CdMg3Zn2O6 (P1)

This crystal was built from CdZn5O6 (R3; itself made from ZnO by substitution) by replacing 60% of the Zn by Mg in an ordered pattern.

We optimised the atoms and lattice with plane-wave PBEsol in VASP. We then ran the hybrid HSE06@PBE (GPAW) on the result. For comparison we relaxed it with the machine-learned potential MACE-MPA-0.

Computing times, on virtual CPUs of a shared server
Method | k-points | One run
PBEsol (VASP) | 5×5×5 | not given
r2SCAN (VASP) | 5×5×5 | not given
HSE06@PBE (GPAW) | 3×3×3 | 6.2 min on 4 CPUs
MACE-MPA-0 | n/a | under 1 s on 1 CPU
One run is the wall time to compute the 12-atom cell from scratch, at fixed geometry with those k-points, plus any analysis of its bands, orbitals and charges, which differs between methods.

The crystal is triclinic (P1). Its primitive cell in extended XYZ format, in Å:
12
Lattice="2.8656 1.6559 5.2316 -2.8808 1.6536 5.2405 -0.0095 -3.3289 5.2422" pbc="T T T"
O -0.025 -0.024 15.152
O 1.844 -0.168 7.188
O -0.008 -0.004 4.766
O -1.074 -1.536 7.202
O -0.024 -0.014 9.789
O -0.797 1.676 7.232
Mg -0.014 -0.002 13.144
Mg -0.956 1.613 10.469
Mg -0.002 -0.02 7.791
Zn 1.856 -0.012 10.458
Zn -0.951 -1.637 10.487
Cd -0.016 -0.004 2.562

Mg has 4 O at 1.94 to 2.01 Å; Zn has 4 O at 1.98 to 2.02 Å; Cd has 4 O at 2.17 to 2.20 Å.

Property | Method and value
Band gap (eV) | PBEsol gives 1.58, HSE06@PBE gives 3.26
Formation energy (eV/atom) | PBEsol gives −2.015, MACE-MPA-0 gives −2.088
Volume per atom (Å³) | PBEsol gives 12.50, MACE-MPA-0 gives 12.91
Bulk modulus (GPa) | MACE-MPA-0 gives 108
Harmonic-mean electron mass (m_e) | PBEsol gives 0.254
Harmonic-mean hole mass (m_e) | PBEsol gives 0.94

In PBEsol the gap is direct; the valence edge is mainly O p; the conduction edge is mainly O s and Zn s.

At 0 K, MACE-MPA-0 finds no imaginary vibration at the zone centre. Its PBEsol energy of mixing from CdZn5O6 and CdMg5O6 in the R3 structure is −4 meV/atom.